Relaxed structures: TiRuIrSn

One point defect at a time was put into TiRuIrSn: Ru-on-Ti antisite; Ir-on-Ru antisite; Ru-on-Sn antisite. The perfect cell has 32 atoms. Its lattice was held, and the atoms relaxed.

TiRuIrSn (I-4m2), relaxed in r2SCAN+SOC:
{"group": "I-4m2", "cell": {"a": 4.228, "c": 6.969}, "sites": [["Ir", "2d", 0, 0.5, 0.75], ["Ru", "2c", 0, 0.5, 0.25], ["Sn", "2b", 0, 0, 0.5], ["Ti", "2a", 0, 0, 0]]}

A neutral Ru-on-Ti antisite in TiRuIrSn (I-4m2), 32-atom cell, relaxed in r2SCAN:
{"group": "I-4m2", "cell": {"a": 8.46, "c": 13.925}, "sites": [["Ir", "8i", 0, 0.2464, 0.8653], ["Ir", "8i", 0, 0.2522, 0.3821], ["Ru", "2a", 0, 0, 0], ["Ru", "8i", 0, 0.2451, 0.1338], ["Ru", "8i", 0, 0.2516, 0.6175], ["Sn", "2c", 0, 0.5, 0.25], ["Sn", "2d", 0, 0.5, 0.75], ["Sn", "4e", 0, 0, 0.2604], ["Sn", "8g", 0.2357, 0.2357, 0], ["Ti", "2b", 0, 0, 0.5], ["Ti", "4f", 0, 0.5, 0.5025], ["Ti", "8h", 0.2484, 0.2516, 0.25]]}

A neutral Ru-on-Ti antisite in TiRuIrSn (I-4m2), 32-atom cell, relaxed in PBEsol:
{"group": "I-4m2", "cell": {"a": 8.396, "c": 13.94}, "sites": [["Ir", "8i", 0, 0.2464, 0.8664], ["Ir", "8i", 0, 0.2521, 0.3816], ["Ru", "2a", 0, 0, 0], ["Ru", "8i", 0, 0.2454, 0.1323], ["Ru", "8i", 0, 0.2514, 0.618], ["Sn", "2c", 0, 0.5, 0.25], ["Sn", "2d", 0, 0.5, 0.75], ["Sn", "4e", 0, 0, 0.2596], ["Sn", "8g", 0.237, 0.237, 0], ["Ti", "2b", 0, 0, 0.5], ["Ti", "4f", 0, 0.5, 0.5027], ["Ti", "8h", 0.2483, 0.2517, 0.25]]}

A neutral Ru-on-Ti antisite in TiRuIrSn (I-4m2), 32-atom cell, relaxed in r2SCAN+SOC:
{"group": "I-4m2", "cell": {"a": 8.456, "c": 13.938}, "sites": [["Ir", "8i", 0, 0.2464, 0.8655], ["Ir", "8i", 0, 0.2522, 0.382], ["Ru", "2a", 0, 0, 0], ["Ru", "8i", 0, 0.2453, 0.1337], ["Ru", "8i", 0, 0.2516, 0.6176], ["Sn", "2c", 0, 0.5, 0.25], ["Sn", "2d", 0, 0.5, 0.75], ["Sn", "4e", 0, 0, 0.2603], ["Sn", "8g", 0.2359, 0.2359, 0], ["Ti", "2b", 0, 0, 0.5], ["Ti", "4f", 0, 0.5, 0.5026], ["Ti", "8h", 0.2484, 0.2516, 0.25]]}

A neutral Ir-on-Ru antisite in TiRuIrSn (I-4m2), 32-atom cell, relaxed in r2SCAN:
{"group": "I-4m2", "cell": {"a": 8.46, "c": 13.925}, "sites": [["Ir", "2a", 0, 0, 0], ["Ir", "2c", 0, 0.5, 0.25], ["Ir", "2d", 0, 0.5, 0.75], ["Ir", "4e", 0, 0, 0.2536], ["Ir", "8g", 0.2482, 0.2482, 0], ["Ru", "2b", 0, 0, 0.5], ["Ru", "4f", 0, 0.5, 0.0009], ["Ru", "8h", 0.2493, 0.2507, 0.75], ["Sn", "8i", 0, 0.25, 0.1268], ["Sn", "8i", 0, 0.2513, 0.6238], ["Ti", "8i", 0, 0.2501, 0.8728], ["Ti", "8i", 0, 0.2509, 0.3758]]}

A neutral Ir-on-Ru antisite in TiRuIrSn (I-4m2), 32-atom cell, relaxed in PBEsol:
{"group": "I-4m2", "cell": {"a": 8.396, "c": 13.94}, "sites": [["Ir", "2a", 0, 0, 0], ["Ir", "2c", 0, 0.5, 0.25], ["Ir", "2d", 0, 0.5, 0.75], ["Ir", "4e", 0, 0, 0.2529], ["Ir", "8g", 0.2483, 0.2483, 0], ["Ru", "2b", 0, 0, 0.5], ["Ru", "4f", 0, 0.5, 0.0009], ["Ru", "8h", 0.2493, 0.2507, 0.75], ["Sn", "8i", 0, 0.2503, 0.1267], ["Sn", "8i", 0, 0.251, 0.6239], ["Ti", "8i", 0, 0.2502, 0.8726], ["Ti", "8i", 0, 0.2507, 0.3758]]}

A neutral Ir-on-Ru antisite in TiRuIrSn (I-4m2), 32-atom cell, relaxed in r2SCAN+SOC:
{"group": "I-4m2", "cell": {"a": 8.456, "c": 13.938}, "sites": [["Ir", "2a", 0, 0, 0], ["Ir", "2c", 0, 0.5, 0.25], ["Ir", "2d", 0, 0.5, 0.75], ["Ir", "4e", 0, 0, 0.2537], ["Ir", "8g", 0.2482, 0.2482, 0], ["Ru", "2b", 0, 0, 0.5], ["Ru", "4f", 0, 0.5, 0.0009], ["Ru", "8h", 0.2493, 0.2507, 0.75], ["Sn", "8i", 0, 0.25, 0.1269], ["Sn", "8i", 0, 0.2513, 0.6238], ["Ti", "8i", 0, 0.25, 0.8728], ["Ti", "8i", 0, 0.251, 0.3758]]}

A neutral Ru-on-Sn antisite in TiRuIrSn (I-4m2), 32-atom cell, relaxed in r2SCAN:
{"group": "I-4m2", "cell": {"a": 8.46, "c": 13.925}, "sites": [["Ir", "8i", 0, 0.2423, 0.1317], ["Ir", "8i", 0, 0.2542, 0.6227], ["Ru", "2a", 0, 0, 0], ["Ru", "8i", 0, 0.2407, 0.8683], ["Ru", "8i", 0, 0.2535, 0.3767], ["Sn", "2b", 0, 0, 0.5], ["Sn", "4f", 0, 0.5, 0.0003], ["Sn", "8h", 0.25, 0.25, 0.75], ["Ti", "2c", 0, 0.5, 0.25], ["Ti", "2d", 0, 0.5, 0.75], ["Ti", "4e", 0, 0, 0.258], ["Ti", "8g", 0.2287, 0.2287, 0]]}

A neutral Ru-on-Sn antisite in TiRuIrSn (I-4m2), 32-atom cell, relaxed in PBEsol:
{"group": "I-4m2", "cell": {"a": 8.396, "c": 13.94}, "sites": [["Ir", "8i", 0, 0.2417, 0.1301], ["Ir", "8i", 0, 0.2541, 0.6229], ["Ru", "2a", 0, 0, 0], ["Ru", "8i", 0, 0.2416, 0.8703], ["Ru", "8i", 0, 0.2535, 0.3757], ["Sn", "2b", 0, 0, 0.5], ["Sn", "4f", 0, 0.5, 0.0008], ["Sn", "8h", 0.2497, 0.2503, 0.75], ["Ti", "2c", 0, 0.5, 0.25], ["Ti", "2d", 0, 0.5, 0.75], ["Ti", "4e", 0, 0, 0.2571], ["Ti", "8g", 0.2309, 0.2309, 0]]}

A neutral Ru-on-Sn antisite in TiRuIrSn (I-4m2), 32-atom cell, relaxed in r2SCAN+SOC:
{"group": "I-4m2", "cell": {"a": 8.456, "c": 13.938}, "sites": [["Ir", "8i", 0, 0.2421, 0.1316], ["Ir", "8i", 0, 0.2542, 0.6226], ["Ru", "2a", 0, 0, 0], ["Ru", "8i", 0, 0.241, 0.8685], ["Ru", "8i", 0, 0.2534, 0.3764], ["Sn", "2b", 0, 0, 0.5], ["Sn", "4f", 0, 0.5, 0.0005], ["Sn", "8h", 0.2498, 0.2502, 0.75], ["Ti", "2c", 0, 0.5, 0.25], ["Ti", "2d", 0, 0.5, 0.75], ["Ti", "4e", 0, 0, 0.2579], ["Ti", "8g", 0.2289, 0.2289, 0]]}
